Relaxed structures: ZrFe4Si2

In ZrFe4Si2, a fraction x of the Si atoms was replaced by Ge. Every composition used one cell of 14 atoms with 4 of these sites, and the atoms and the lattice relaxed.

ZrFe4Si2 (P42/mnm), spin-polarized, relaxed in PBEsol:
{"group": "P4_2/mnm", "cell": {"a": 6.841, "c": 3.663}, "sites": [["Fe", "8i", 0.0865, 0.3528, 0.5], ["Si", "4f", 0.218, 0.782, 0.5], ["Zr", "2a", 0, 0, 0]]}

ZrFe4Si2 (P42/mnm), spin-polarized, relaxed in HSE06 (doubtful):
{"group": "P4_2/mnm", "cell": {"a": 7.289, "c": 3.69}, "sites": [["Fe", "8i", 0.0911, 0.3459, 0.5], ["Si", "4f", 0.2088, 0.7912, 0.5], ["Zr", "2a", 0, 0, 0]]}

ZrFe4Si2 (P42/mnm), spin-polarized, relaxed in HISS (doubtful):
{"group": "P4_2/mnm", "cell": {"a": 7.341, "c": 3.643}, "sites": [["Fe", "8i", 0.0895, 0.3449, 0.5], ["Si", "4f", 0.2092, 0.7908, 0.5], ["Zr", "2a", 0, 0, 0]]}

Zr2Fe8Si3Ge (Amm2), spin-polarized, relaxed in r2SCAN (doubtful):
{"group": "Amm2", "cell": {"a": 3.814, "b": 10.007, "c": 9.958}, "sites": [["Fe", "4d", 0, 0.2215, 0.6251], ["Fe", "4d", 0, 0.2299, 0.3707], ["Fe", "4e", 0.5, 0.1259, 0.7759], ["Fe", "4e", 0.5, 0.1317, 0.2234], ["Ge", "2a", 0, 0, 0.2918], ["Si", "2a", 0, 0, 0.7142], ["Si", "4e", 0.5, 0.2126, 0.999], ["Zr", "2a", 0, 0, 0.0011], ["Zr", "2b", 0.5, 0, 0.5049]]}

Zr2Fe8Si3Ge (Amm2), spin-polarized, relaxed in HSE06 (doubtful):
{"group": "Amm2", "cell": {"a": 3.722, "b": 10.353, "c": 10.322}, "sites": [["Fe", "4d", 0, 0.2177, 0.6257], ["Fe", "4d", 0, 0.2236, 0.3719], ["Fe", "4e", 0.5, 0.1255, 0.7811], ["Fe", "4e", 0.5, 0.1321, 0.2187], ["Ge", "2a", 0, 0, 0.2936], ["Si", "2a", 0, 0, 0.7091], ["Si", "4e", 0.5, 0.2085, 0.9994], ["Zr", "2a", 0, 0, 0.9999], ["Zr", "2b", 0.5, 0, 0.504]]}

Zr2Fe8Si3Ge (Amm2), spin-polarized, relaxed in HISS (doubtful):
{"group": "Amm2", "cell": {"a": 3.727, "b": 10.373, "c": 10.326}, "sites": [["Fe", "4d", 0, 0.2211, 0.6287], ["Fe", "4d", 0, 0.2215, 0.3763], ["Fe", "4e", 0.5, 0.123, 0.78], ["Fe", "4e", 0.5, 0.135, 0.2212], ["Ge", "2a", 0, 0, 0.2911], ["Si", "2a", 0, 0, 0.7051], ["Si", "4e", 0.5, 0.2072, 0.9987], ["Zr", "2a", 0, 0, 0.9926], ["Zr", "2b", 0.5, 0, 0.5014]]}

ZrFe4SiGe (Cmmm), spin-polarized, relaxed in r2SCAN (doubtful):
{"group": "Cmmm", "cell": {"a": 9.975, "b": 10.067, "c": 3.844}, "sites": [["Fe", "8p", 0.1265, 0.2724, 0], ["Fe", "8q", 0.224, 0.1301, 0.5], ["Ge", "4g", 0.2098, 0.5, 0], ["Si", "4j", 0, 0.2128, 0.5], ["Zr", "2a", 0, 0, 0], ["Zr", "2c", 0, 0.5, 0.5]]}

ZrFe4SiGe (Cmmm), spin-polarized, relaxed in HSE06 (doubtful):
{"group": "Cmmm", "cell": {"a": 10.337, "b": 10.372, "c": 3.762}, "sites": [["Fe", "8p", 0.1259, 0.2768, 0], ["Fe", "8q", 0.2194, 0.1303, 0.5], ["Ge", "4g", 0.2065, 0.5, 0], ["Si", "4j", 0, 0.208, 0.5], ["Zr", "2a", 0, 0, 0], ["Zr", "2c", 0, 0.5, 0.5]]}

ZrFe4SiGe (Cmmm), spin-polarized, relaxed in HISS (doubtful):
{"group": "Cmmm", "cell": {"a": 10.376, "b": 10.392, "c": 3.748}, "sites": [["Fe", "8p", 0.2232, 0.3748, 0], ["Fe", "8q", 0.1305, 0.2198, 0.5], ["Ge", "4i", 0, 0.2937, 0], ["Si", "4h", 0.2075, 0, 0.5], ["Zr", "2a", 0, 0, 0], ["Zr", "2c", 0, 0.5, 0.5]]}

Zr2Fe8SiGe3 (Amm2), spin-polarized, relaxed in r2SCAN (doubtful):
{"group": "Amm2", "cell": {"a": 3.873, "b": 10.036, "c": 10.081}, "sites": [["Fe", "4d", 0, 0.125, 0.7282], ["Fe", "4d", 0, 0.1306, 0.2724], ["Fe", "4e", 0.5, 0.2214, 0.8729], ["Fe", "4e", 0.5, 0.2313, 0.1327], ["Ge", "2b", 0.5, 0, 0.2077], ["Ge", "4d", 0, 0.2098, 0.501], ["Si", "2b", 0.5, 0, 0.7851], ["Zr", "2a", 0, 0, 0.9944], ["Zr", "2b", 0.5, 0, 0.4982]]}

Zr2Fe8SiGe3 (Amm2), spin-polarized, relaxed in HSE06 (doubtful):
{"group": "Amm2", "cell": {"a": 3.796, "b": 10.369, "c": 10.381}, "sites": [["Fe", "4d", 0, 0.1248, 0.7238], ["Fe", "4d", 0, 0.13, 0.2764], ["Fe", "4e", 0.5, 0.2178, 0.8727], ["Fe", "4e", 0.5, 0.226, 0.1323], ["Ge", "2b", 0.5, 0, 0.2039], ["Ge", "4d", 0, 0.2061, 0.5004], ["Si", "2b", 0.5, 0, 0.7906], ["Zr", "2a", 0, 0, 0.9949], ["Zr", "2b", 0.5, 0, 0.4991]]}

ZrFe4Ge2 (P42/mnm), spin-polarized, relaxed in r2SCAN (doubtful):
{"group": "P4_2/mnm", "cell": {"a": 7.117, "c": 3.923}, "sites": [["Fe", "8i", 0.1003, 0.3588, 0.5], ["Ge", "4f", 0.21, 0.79, 0.5], ["Zr", "2a", 0, 0, 0]]}

ZrFe4Ge2 (P42/mnm), spin-polarized, relaxed in HSE06 (doubtful):
{"group": "P4_2/mnm", "cell": {"a": 7.343, "c": 3.839}, "sites": [["Fe", "8i", 0.0958, 0.3538, 0.5], ["Ge", "4f", 0.2056, 0.7944, 0.5], ["Zr", "2a", 0, 0, 0]]}

ZrFe4Ge2 (P42/mnm), spin-polarized, relaxed in HISS (doubtful):
{"group": "P4_2/mnm", "cell": {"a": 7.364, "c": 3.842}, "sites": [["Fe", "8i", 0.0974, 0.354, 0.5], ["Ge", "4f", 0.2049, 0.7951, 0.5], ["Zr", "2a", 0, 0, 0]]}
